Computed properties of Co2NbGe2 (P4/mbm)

Co2NbGe2 was derived from Ti2NbGe2 (P4/mbm) by replacing Ti by Hf, then replacing Hf by Co.

Method
We optimised the atoms and lattice with plane-wave r2SCAN in our DFT code, keeping the symmetry. We then ran the hybrid HSE06 (our DFT code) on the result. For comparison we relaxed it with PBEsol (our DFT code).

Computing times, on virtual CPUs of a shared AMD EPYC server
Method | k-points | One run
r2SCAN (our DFT code) | 4×4×8 | 34 s on 1 CPU
r2SCAN (VASP) | 4×4×8 | not given
PBEsol (our DFT code) | 4×4×8 | 20 s on 1 CPU
MS1 (VASP) | 4×4×8 | not given
revTPSS (VASP) | 4×4×8 | not given
HSE06 (our DFT code) | 4×4×8 | 81 s on 4 CPUs
One run is the wall time to compute the 10-atom cell from scratch, at fixed geometry with those k-points, plus any analysis of its bands, orbitals and charges, which differs between methods.

The cell's proportions changed by 41% as it relaxed. The properties listed below are for a state with no moment on Co. HSE06 tends to make a metal's bands too wide and its moments too large, so a GGA is often nearer to measurement. The density of states is a broadened average over interpolated bands, and can be 20% or more from the value at the Fermi level itself.

Structure
data_Co2NbGe2
_symmetry_space_group_name_H-M 'P4/mbm'
_symmetry_Int_Tables_number 127
_cell_length_a 6.994
_cell_length_b 6.994
_cell_length_c 2.677
_cell_angle_alpha 90
_cell_angle_beta 90
_cell_angle_gamma 90
loop_
_atom_site_label
_atom_site_fract_x
_atom_site_fract_y
_atom_site_fract_z
Co1 0.3517 0.1483 0
Ge1 0.1466 0.3534 0.5
Nb1 0 0 0.5

Properties
Formation energy (eV/atom): r2SCAN gives −0.051, PBEsol gives −0.254
Volume per atom (Å³): r2SCAN gives 13.09, PBEsol gives 12.95
Bulk modulus (GPa): PBEsol gives 206
Density of states at E_F (states/eV per atom): r2SCAN gives 0.76, HSE06 gives 0.39, PBEsol gives 0.78
Shear modulus (GPa): PBEsol gives 86
Debye temperature from elasticity (K): PBEsol gives 435

It has no band gap in r2SCAN, and the states at the Fermi level are mainly Co d and Nb d. It has none in HSE06 either. With 6×6×10 k-points in place of 4×4×8, r2SCAN gives a density of states at E_F of 0.69 states/eV per atom. The machine-learned potential SevenNet-l3i5 disagrees on the shear modulus, giving 57 GPa.

Stability
At 0 K, PBEsol finds no imaginary vibration at the zone centre.